HfNbW2C4 (Cmmm)

This crystal was built from HfNbTi2C4 (Cmmm; itself made from HfC by substitution) by replacing Ti by W.

We optimised the atoms and lattice with plane-wave r2SCAN in our DFT code, keeping the symmetry. For comparison we relaxed it with PBEsol (our DFT code) and the machine-learned potential PET-MAD-S 1.6.

Computing times, on virtual CPUs of a shared AMD EPYC server
Method | k-points | One run
r2SCAN (our DFT code) | 7×7×11 | 65 s on 1 CPU
r2SCAN (VASP) | 7×7×11 | not given
PBEsol (our DFT code) | 7×7×11 | 38 s on 1 CPU
r2SCAN+SOC (our DFT code) | 7×7×11 | 80 s on 2 CPUs
TM (VASP) | 7×7×11 | not given
HSE06 (our DFT code) | 6×6×9 | 59 s on 4 CPUs
HSE03 (our DFT code) | 6×6×9 | 53 s on 4 CPUs
PET-MAD-S 1.6 | n/a | under 1 s on 1 CPU
One run is the wall time to compute the 8-atom cell from scratch, at fixed geometry with those k-points, plus any analysis of its bands, orbitals and charges, which differs between methods.

A machine-learned potential finds that this structure, once disturbed, distorts and gains at least 12 meV per atom. The formation energy's elemental references include diamond-cubic C. The density of states is a broadened average over interpolated bands, and can be 20% or more from the value at the Fermi level itself.

{"space_group": "Cmmm (No. 65)", "abc_angstrom": [6.304, 8.88, 3.146], "angles": [90, 90, 90], "sites": [["C", "4g", 0.2466, 0, 0], ["C", "4j", 0, 0.248, 0.5], ["W", "4e", 0.25, 0.25, 0], ["Nb", "2d", 0, 0, 0.5], ["Hf", "2c", 0, 0.5, 0.5]]}

Property | Method and value
Formation energy (eV/atom) | r2SCAN gives −0.359, PBEsol gives −0.343, PET-MAD-S 1.6 gives −0.342
Volume per atom (Å³) | r2SCAN gives 11.01, PBEsol gives 10.81, PET-MAD-S 1.6 gives 10.96
Bulk modulus (GPa) | PBEsol gives 337, PET-MAD-S 1.6 gives 288
Density of states at E_F (states/eV per atom) | r2SCAN gives 0.33, PBEsol gives 0.34
Shear modulus (GPa) | PBEsol gives 213, PET-MAD-S 1.6 gives 148
Debye temperature from elasticity (K) | PBEsol gives 600, PET-MAD-S 1.6 gives 504

It has no band gap in r2SCAN. It has none in HSE06 or HSE03 either.

At 0 K, PBEsol finds it unstable, with imaginary vibration at the zone centre (down to 48i cm⁻¹).